Relaxed structures: AlB5N6

In AlB5N6, every Al atom was replaced by Sc, In or Sb. Each began in the structure of AlB5N6, and the atoms and the lattice relaxed within its symmetry.

ScB5N6 (P-6m2), unstable to distortion according to a learned potential, relaxed in PBE+D3(BJ) (VASP):
{"group": "P-6m2", "cell": {"a": 2.75, "c": 19.266}, "sites": [["B", "1d", "1/3", "2/3", 0.5], ["B", "2g", 0, 0, 0.3287], ["B", "2h", "1/3", "2/3", 0.16], ["N", "1c", "1/3", "2/3", 0], ["N", "1f", "2/3", "1/3", 0.5], ["N", "2h", "1/3", "2/3", 0.3287], ["N", "2i", "2/3", "1/3", 0.1594], ["Sc", "1a", 0, 0, 0]]}

InB5N6 (P-6m2), unstable to distortion according to a learned potential, relaxed in PBE+D3(BJ) (VASP):
{"group": "P-6m2", "cell": {"a": 2.823, "c": 19.465}, "sites": [["B", "1d", "1/3", "2/3", 0.5], ["B", "2g", 0, 0, 0.3307], ["B", "2h", "1/3", "2/3", 0.1643], ["In", "1a", 0, 0, 0], ["N", "1c", "1/3", "2/3", 0], ["N", "1f", "2/3", "1/3", 0.5], ["N", "2h", "1/3", "2/3", 0.3307], ["N", "2i", "2/3", "1/3", 0.1637]]}

SbB5N6 (P-6m2), unstable to distortion according to a learned potential, relaxed in PBE+D3(BJ) (VASP):
{"group": "P-6m2", "cell": {"a": 2.843, "c": 20.172}, "sites": [["B", "1d", "1/3", "2/3", 0.5], ["B", "2g", 0, 0, 0.3365], ["B", "2h", "1/3", "2/3", 0.1735], ["N", "1c", "1/3", "2/3", 0], ["N", "1f", "2/3", "1/3", 0.5], ["N", "2h", "1/3", "2/3", 0.3365], ["N", "2i", "2/3", "1/3", 0.1738], ["Sb", "1a", 0, 0, 0]]}

SbB5N6 (P-6m2), held on the lattice of AlB5N6, relaxed in PBE+D3(BJ) (VASP):
{"group": "P-6m2", "cell": {"a": 2.644, "c": 19.67}, "sites": [["B", "1d", "1/3", "2/3", 0.5], ["B", "2g", 0, 0, 0.3387], ["B", "2h", "1/3", "2/3", 0.1775], ["N", "1c", "1/3", "2/3", 0], ["N", "1f", "2/3", "1/3", 0.5], ["N", "2h", "1/3", "2/3", 0.3387], ["N", "2i", "2/3", "1/3", 0.1779], ["Sb", "1a", 0, 0, 0]]}
